Hexagonal Ta2NbWP4 from first principles

This crystal was derived from TaMoP2 (P-6m2; itself made from MoP by substitution) by replacing Mo by W, then making a 1 + 1 superlattice of W and Nb (0001) planes.

Structure relaxed by PBEsol in the program Quantum ESPRESSO. Relaxed separately: the machine-learned potential PET-MAD-S 1.6.

Computing times, on virtual CPUs of a shared server
Method | k-points | One run
PBEsol (Quantum ESPRESSO) | 14×14×3 | 2 min on 8 CPUs
SCAN (GPAW) | 14×14×3 | not given
PET-MAD-S 1.6 | n/a | under 1 s on 1 CPU
One run is the wall time to compute the 8-atom cell from scratch, at fixed geometry with those k-points, plus any analysis of its bands, orbitals and charges, which differs between methods.

The density of states is a broadened average over interpolated bands, and can be 20% or more from the value at the Fermi level itself. The formation energy's elemental references include orthorhombic P.

The crystal is hexagonal (P-6m2). Its primitive cell in JSON:
{"lattice_angstrom": [[3.2662, 0.0, 0.0], [-1.6331, 2.8286, 0.0], [0.0, 0.0, 13.1173]], "species": ["P", "P", "P", "P", "Nb", "W", "Ta", "Ta"], "fractional": [[0.3333, 0.6667, 0.1268], [0.3333, 0.6667, 0.6205], [0.3333, 0.6667, 0.3795], [0.3333, 0.6667, 0.8732], [0.0, 0.0, 0.0], [0.0, 0.0, 0.5], [0.0, 0.0, 0.2534], [0.0, 0.0, 0.7466]]}

Property | PBEsol | PET-MAD-S 1.6
Formation energy (eV/atom) | −0.912 | −0.880
Volume per atom (Å³) | 15.15 | 15.47
Bulk modulus (GPa) | n/a | 183
Density of states within 0.4 eV of E_F (states/eV per atom) | 0.29 | n/a

It has no band gap in PBEsol, and the states at the Fermi level are mainly Ta d and W d.

At 0 K, PET-MAD-S 1.6 finds no imaginary vibration in a supercell of 32 atoms.